Relaxed structures: BaCuF4

A uniaxial stress strained BaCuF4 along [001]. Positive strain is tensile. The atoms and the rest of the lattice relaxed, so that the only stress is the imposed one.

BaCuF4 (Cmc21), relaxed in PBEsol (VASP):
{"group": "Cmc2_1", "cell": {"a": 4.302, "b": 14.002, "c": 5.593}, "sites": [["Ba", "4a", 0, 0.1395, 0.0071], ["Cu", "4a", 0, 0.4065, 0.0297], ["F", "4a", 0, 0.0798, 0.5299], ["F", "4a", 0, 0.3023, 0.2562], ["F", "4a", 0, 0.3208, 0.7581], ["F", "4a", 0, 0.4867, 0.312]]}

BaCuF4 (Cmc21), -1% uniaxial strain along [001], relaxed in PBEsol (VASP):
{"group": "Cmc2_1", "cell": {"a": 4.331, "b": 13.998, "c": 5.536}, "sites": [["Ba", "4a", 0, 0.139, 0.0094], ["Cu", "4a", 0, 0.4059, 0.0293], ["F", "4a", 0, 0.0799, 0.5278], ["F", "4a", 0, 0.3025, 0.2591], ["F", "4a", 0, 0.3194, 0.7584], ["F", "4a", 0, 0.4878, 0.3092]]}

BaCuF4 (Cmc21), -2% uniaxial strain along [001], relaxed in PBEsol (VASP):
{"group": "Cmc2_1", "cell": {"a": 4.361, "b": 14.005, "c": 5.48}, "sites": [["Ba", "4a", 0, 0.1386, 0.0107], ["Cu", "4a", 0, 0.4055, 0.0291], ["F", "4a", 0, 0.0798, 0.5262], ["F", "4a", 0, 0.3025, 0.2606], ["F", "4a", 0, 0.3187, 0.7579], ["F", "4a", 0, 0.4882, 0.3085]]}

BaCuF4 (Cmc21), -3% uniaxial strain along [001], relaxed in PBEsol (VASP):
{"group": "Cmc2_1", "cell": {"a": 4.392, "b": 14.018, "c": 5.424}, "sites": [["Ba", "4a", 0, 0.1384, 0.0115], ["Cu", "4a", 0, 0.4052, 0.0292], ["F", "4a", 0, 0.0796, 0.5247], ["F", "4a", 0, 0.3023, 0.2616], ["F", "4a", 0, 0.3182, 0.7572], ["F", "4a", 0, 0.4882, 0.3088]]}

BaCuF4 (Cmc21), -3% uniaxial strain along [001], other dimensions held, relaxed in PBEsol (VASP):
{"group": "Cmc2_1", "cell": {"a": 4.302, "b": 14.003, "c": 5.424}, "sites": [["Ba", "4a", 0, 0.1379, 0.0127], ["Cu", "4a", 0, 0.4045, 0.0285], ["F", "4a", 0, 0.0807, 0.5239], ["F", "4a", 0, 0.3023, 0.264], ["F", "4a", 0, 0.3162, 0.7589], ["F", "4a", 0, 0.4894, 0.3051]]}
